Relaxed structures: NaLaO2

The outermost plane of La on both faces of a (110) film of NaLaO2 was replaced by Sm, Dy or Lu. The film has 20 atoms in its cell. They relaxed, at the in-plane lattice that an earlier step gave it.

A (110) film of NaLaO2, about 8 Å thick, relaxed in PBE:
20
Lattice="6.6979 0 0 -3.2337 5.8656 0 0 0 19.8122" pbc="T T F"
La 3.349 0 6.617
O 1.384 1.117 6.697
Na -1.617 2.933 6.654
O 2.08 4.748 6.697
O 4.456 1.339 8.128
Na 1.732 2.933 8.071
O -0.992 4.526 8.128
La 0 0 8.16
Na 3.349 0 9.906
O 0.433 1.722 9.906
La -1.617 2.933 9.906
O 3.031 4.143 9.906
Na 0 0 11.742
O 3.987 1.616 11.684
La 1.732 2.933 11.653
O -0.523 4.249 11.684
O 1.422 1.181 13.115
O 2.042 4.685 13.115
La 3.349 0 13.196
Na -1.617 2.933 13.158

A (110) film of NaLaO2, about 8 Å thick, with Sm for the outermost La, spin-polarized, relaxed in PBE:
20
Lattice="6.6979 0 0 -3.2337 5.8656 0 0 0 19.5791" pbc="T T F"
Na -1.617 2.933 6.516
Sm 3.349 0 6.617
O 1.46 1.074 6.596
O 2.004 4.792 6.596
Na 1.732 2.933 7.948
La 0 0 8.046
O 4.457 1.339 8.035
O -0.993 4.526 8.035
Na 3.349 0 9.79
O 0.448 1.713 9.79
La -1.617 2.933 9.79
O 3.016 4.152 9.79
O 3.987 1.617 11.544
La 1.732 2.933 11.533
O -0.523 4.249 11.544
Na 0 0 11.631
Sm 3.349 0 12.962
O 1.497 1.135 12.983
O 1.967 4.73 12.983
Na -1.617 2.933 13.063

A (110) film of NaLaO2, about 8 Å thick, with Dy for the outermost La, spin-polarized, relaxed in PBE:
20
Lattice="6.6979 0 0 -3.2337 5.8656 0 0 0 19.5791" pbc="T T F"
Na -1.617 2.933 6.482
O 1.485 1.05 6.597
O 1.979 4.816 6.597
Dy 3.349 0 6.728
Na 1.732 2.933 7.929
La 0 0 8.026
O 4.433 1.343 8.04
O -0.969 4.523 8.04
Na 3.349 0 9.79
O 0.443 1.716 9.79
La -1.617 2.933 9.79
O 3.021 4.15 9.79
O 4.001 1.598 11.539
O -0.537 4.268 11.539
Na 0 0 11.65
La 1.732 2.933 11.553
Dy 3.349 0 12.851
O 1.53 1.126 12.982
O 1.934 4.74 12.982
Na -1.617 2.933 13.097

A (110) film of NaLaO2, about 8 Å thick, with Lu for the outermost La, relaxed in PBE:
20
Lattice="6.6979 0 0 -3.2337 5.8656 0 0 0 19.5791" pbc="T T F"
Na -1.617 2.933 6.475
O 1.498 1.021 6.581
O 1.966 4.845 6.581
Lu 3.349 0 6.818
Na 1.732 2.933 7.902
La 0 0 7.997
O 4.396 1.351 8.045
O -0.932 4.515 8.045
Na 3.349 0 9.79
O 0.438 1.719 9.79
La -1.617 2.933 9.79
O 3.027 4.146 9.79
O 4.027 1.569 11.534
O -0.562 4.296 11.534
La 1.732 2.933 11.582
Na 0 0 11.677
Lu 3.349 0 12.761
O 1.561 1.128 12.998
O 1.903 4.737 12.998
Na -1.617 2.933 13.104
